Relaxed structures: PtIn5

In PtIn5, one In atom in 20 (site 3 of 4) was replaced by Sn, Hg or Tl. All runs used one cell of 24 atoms, in which the atoms and the lattice relaxed.

PtIn5 (C2/m), relaxed in PBEsol:
{"group": "C2/m", "cell": {"a": 9.922, "b": 9.934, "c": 7.415, "beta": 131.98}, "sites": [["In", "4f", 0.25, 0.25, 0.5], ["In", "4i", 0.0085, 0.5, 0.2159], ["In", "4i", 0.2073, 0, 0.2159], ["In", "8j", 0.1419, 0.1504, 0.7838], ["Pt", "4g", 0, 0.25, 0]]}

PtIn5 (C2/m), relaxed in HISS:
{"group": "C2/m", "cell": {"a": 9.968, "b": 9.976, "c": 7.418, "beta": 132.19}, "sites": [["In", "4f", 0.25, 0.25, 0.5], ["In", "4i", 0.008, 0.5, 0.2152], ["In", "4i", 0.2071, 0, 0.2152], ["In", "8j", 0.1425, 0.1501, 0.785], ["Pt", "4g", 0, 0.25, 0]]}

PtIn5 (C2/m), relaxed in HSE06:
{"group": "C2/m", "cell": {"a": 10.018, "b": 10.024, "c": 7.461, "beta": 132.16}, "sites": [["In", "4f", 0.25, 0.25, 0.5], ["In", "4i", 0.0082, 0, 0.2151], ["In", "4i", 0.2069, 0.5, 0.2151], ["In", "8j", 0.1424, 0.3496, 0.7849], ["Pt", "4g", 0, 0.25, 0]]}

Sn substituting for In (site 3 of 4) in PtIn5 (C2/m), 1 in 20, relaxed in PBEsol:
24
Lattice="0.0297 -4.9505 5.5606 0.0297 4.9505 5.5606 -9.8922 0 0.0978" pbc="T T T"
In -0.975 0 1.187
In -3.94 0 1.253
In -4.944 -2.472 2.835
In -4.944 2.472 2.835
In -2.453 -3.46 4.378
In -7.395 -1.488 4.429
In -3.981 0 4.404
Sn -0.979 0 4.384
In -7.395 1.488 4.429
In -2.453 3.46 4.378
Pt 0.015 -2.461 5.539
Pt 0.015 2.461 5.539
Pt -4.903 -2.476 5.615
Pt -4.903 2.476 5.615
In -7.382 -3.46 6.831
In -2.449 -1.495 6.811
In -5.879 0 6.835
In -2.449 1.495 6.811
In -7.382 3.46 6.831
In -8.841 0 6.855
In -9.832 -2.453 8.416
In -9.832 2.453 8.416
In -8.847 0 10.012
In -5.867 0 9.99

Sn substituting for In (site 3 of 4) in PtIn5 (C2/m), 1 in 20, relaxed in r2SCAN:
24
Lattice="0.0282 -5.0053 5.5474 0.0282 5.0053 5.5474 -10.0228 0 0.1008" pbc="T T T"
In -3.99 0 1.24
In -1.001 0 1.173
In -5.013 -2.495 2.832
In -5.013 2.495 2.832
In -2.487 -3.501 4.372
In -7.491 -1.501 4.427
In -4.023 0 4.401
Sn -1.001 0 4.391
In -7.491 1.501 4.427
In -2.487 3.501 4.372
Pt 0.01 -2.487 5.522
Pt 0.01 2.487 5.522
Pt -4.965 -2.501 5.605
Pt -4.965 2.501 5.605
In -7.481 -3.5 6.81
In -2.485 -1.511 6.796
In -8.952 0 6.835
In -5.96 0 6.814
In -2.485 1.511 6.796
In -7.481 3.5 6.81
In -9.964 -2.485 8.397
In -9.964 2.485 8.397
In -8.963 0 9.998
In -5.952 0 9.976

Sn substituting for In (site 3 of 4) in PtIn5 (C2/m), 1 in 20, relaxed in HSE06:
24
Lattice="0.0289 -5.0021 5.5534 0.0289 5.0021 5.5534 -10.0163 0 0.0998" pbc="T T T"
In -3.988 0 1.241
In -0.998 0 1.174
In -5.008 -2.493 2.834
In -5.008 2.493 2.834
In -2.484 -3.496 4.375
In -7.486 -1.502 4.431
In -4.022 0 4.408
Sn -0.998 0 4.395
In -7.486 1.502 4.431
In -2.484 3.496 4.375
Pt 0.012 -2.483 5.529
Pt 0.012 2.483 5.529
Pt -4.962 -2.499 5.609
Pt -4.962 2.499 5.609
In -7.475 -3.495 6.817
In -2.482 -1.514 6.801
In -8.952 0 6.84
In -5.956 0 6.821
In -2.482 1.514 6.801
In -7.475 3.495 6.817
In -9.957 -2.486 8.406
In -9.957 2.486 8.406
In -8.958 0 10.006
In -5.943 0 9.986

Hg substituting for In (site 3 of 4) in PtIn5 (C2/m), 1 in 20, relaxed in PBEsol:
24
Lattice="0.0762 -4.9915 5.4803 0.0762 4.9915 5.4803 -9.9153 0 0.0124" pbc="T T T"
In -3.968 0 1.204
In -0.99 0 1.176
In 0.018 -2.439 2.799
In 0.018 2.439 2.799
Hg -0.973 0 4.174
In -2.409 -3.502 4.285
In -7.373 -1.509 4.329
In -3.926 0 4.301
In -7.373 1.509 4.329
In -2.409 3.502 4.285
Pt -4.876 -2.501 5.487
Pt -4.876 2.501 5.487
Pt -9.795 -2.575 5.552
Pt -9.795 2.575 5.552
In -2.337 -1.487 6.611
In -8.978 0 6.617
In -2.337 1.487 6.611
In -7.333 -3.503 6.706
In -5.914 0 6.688
In -7.333 3.503 6.706
In -4.814 -2.47 8.221
In -4.814 2.47 8.221
In -8.771 0 9.736
In -5.797 0 9.798

Hg substituting for In (site 3 of 4) in PtIn5 (C2/m), 1 in 20, relaxed in r2SCAN:
24
Lattice="0.077 -5.0595 5.473 0.077 5.0595 5.473 -10.0295 0 0.0125" pbc="T T T"
In -0.994 0 1.143
In -3.999 0 1.209
In 0.019 -2.479 2.807
In 0.019 2.479 2.807
Hg -1.03 0 4.122
In -2.441 -3.556 4.277
In -7.459 -1.532 4.343
In -4.008 0 4.314
In -7.459 1.532 4.343
In -2.441 3.556 4.277
Pt -4.931 -2.544 5.479
Pt -4.931 2.544 5.479
Pt -9.892 -2.629 5.559
Pt -9.892 2.629 5.559
In -2.351 -1.505 6.581
In -9.097 0 6.586
In -2.351 1.505 6.581
In -7.414 -3.56 6.706
In -5.992 0 6.686
In -7.414 3.56 6.706
In -4.868 -2.497 8.207
In -4.868 2.497 8.207
In -8.85 0 9.72
In -5.862 0 9.805

Hg substituting for In (site 3 of 4) in PtIn5 (C2/m), 1 in 20, relaxed in HSE06:
24
Lattice="0.0805 -5.0562 5.4766 0.0805 5.0562 5.4766 -10.0257 0 0.006" pbc="T T T"
In -4.005 0 1.203
In -0.99 0 1.162
In 0.021 -2.477 2.798
In 0.021 2.477 2.798
Hg -0.99 0 4.159
In -2.435 -3.552 4.285
In -7.453 -1.534 4.332
In -3.989 0 4.307
In -7.453 1.534 4.332
In -2.435 3.552 4.285
Pt -9.896 -2.615 5.544
Pt -4.927 -2.541 5.478
Pt -4.927 2.541 5.478
Pt -9.896 2.615 5.544
In -2.355 -1.507 6.593
In -9.079 0 6.597
In -2.355 1.507 6.593
In -7.411 -3.552 6.696
In -5.979 0 6.681
In -7.411 3.552 6.696
In -4.862 -2.498 8.21
In -4.862 2.498 8.21
In -8.854 0 9.727
In -5.852 0 9.801

Tl substituting for In (site 3 of 4) in PtIn5 (C2/m), 1 in 20, relaxed in PBEsol:
24
Lattice="0.0341 -4.9956 5.5123 0.0341 4.9956 5.5123 -9.9248 0 0.0892" pbc="T T T"
In -0.937 0 1.101
In -3.916 0 1.29
Tl -1.092 0 4.178
In -2.445 -3.496 4.336
In -2.445 3.496 4.336
In -7.413 -1.508 4.403
In -4.109 0 4.422
In -7.413 1.508 4.403
Pt -9.854 -2.554 5.609
Pt -4.921 -2.513 5.584
Pt -4.921 2.513 5.584
Pt -9.854 2.554 5.609
In -2.42 -1.498 6.704
In -8.989 0 6.691
In -2.42 1.498 6.704
In -7.387 -3.503 6.795
In -5.988 0 6.833
In -7.387 3.503 6.795
In -4.895 -2.47 8.33
In -4.895 2.47 8.33
In -9.855 -2.47 8.357
In -9.855 2.47 8.357
In -8.805 0 9.861
In -5.843 0 9.956

Tl substituting for In (site 3 of 4) in PtIn5 (C2/m), 1 in 20, relaxed in r2SCAN:
24
Lattice="0.0339 -5.0506 5.523 0.0339 5.0506 5.523 -10.0241 0 0.0903" pbc="T T T"
In -0.951 0 1.083
In -3.956 0 1.29
Tl -1.11 0 4.168
In -2.471 -3.536 4.346
In -2.471 3.536 4.346
In -7.489 -1.524 4.424
In -4.158 0 4.442
In -7.489 1.524 4.424
Pt -9.945 -2.593 5.628
Pt -4.971 -2.545 5.596
Pt -4.971 2.545 5.596
Pt -9.945 2.593 5.628
In -2.442 -1.511 6.705
In -9.08 0 6.696
In -2.442 1.511 6.705
In -7.461 -3.547 6.809
In -6.051 0 6.847
In -7.461 3.547 6.809
In -4.945 -2.495 8.348
In -4.945 2.495 8.348
In -9.953 -2.488 8.377
In -9.953 2.488 8.377
In -8.887 0 9.885
In -5.908 0 9.983

Tl substituting for In (site 3 of 4) in PtIn5 (C2/m), 1 in 20, relaxed in HISS:
24
Lattice="0.0353 -5.0151 5.4971 0.0353 5.0151 5.4971 -9.9743 0 0.0871" pbc="T T T"
In -0.952 0 1.095
In -3.942 0 1.277
Tl -1.088 0 4.17
In -2.458 -3.511 4.328
In -2.458 3.511 4.328
In -7.451 -1.515 4.397
In -4.117 0 4.408
In -7.451 1.515 4.397
Pt -9.903 -2.565 5.595
Pt -4.945 -2.522 5.564
Pt -4.945 2.522 5.564
Pt -9.903 2.565 5.595
In -2.43 -1.502 6.68
In -9.019 0 6.674
In -2.43 1.502 6.68
In -7.424 -3.519 6.771
In -6.008 0 6.8
In -7.424 3.519 6.771
In -9.902 -2.473 8.333
In -4.92 -2.479 8.306
In -9.902 2.473 8.333
In -4.92 2.479 8.306
In -8.85 0 9.846
In -5.881 0 9.925

Tl substituting for In (site 3 of 4) in PtIn5 (C2/m), 1 in 20, relaxed in HSE06:
24
Lattice="0.0359 -5.0417 5.5334 0.0359 5.0417 5.5334 -10.0234 0 0.0869" pbc="T T T"
In -0.942 0 1.092
In -3.954 0 1.291
Tl -1.109 0 4.186
In -2.467 -3.528 4.355
In -7.486 -1.526 4.426
In -4.158 0 4.449
In -7.486 1.526 4.426
In -2.467 3.528 4.355
Pt -9.948 -2.58 5.632
Pt -4.967 -2.539 5.603
Pt -4.967 2.539 5.603
Pt -9.948 2.58 5.632
In -2.441 -1.513 6.722
In -9.081 0 6.706
In -2.441 1.513 6.722
In -7.459 -3.536 6.815
In -7.459 3.536 6.815
In -6.052 0 6.859
In -9.948 -2.489 8.388
In -4.941 -2.492 8.361
In -9.948 2.489 8.388
In -4.941 2.492 8.361
In -8.886 0 9.899
In -5.898 0 10
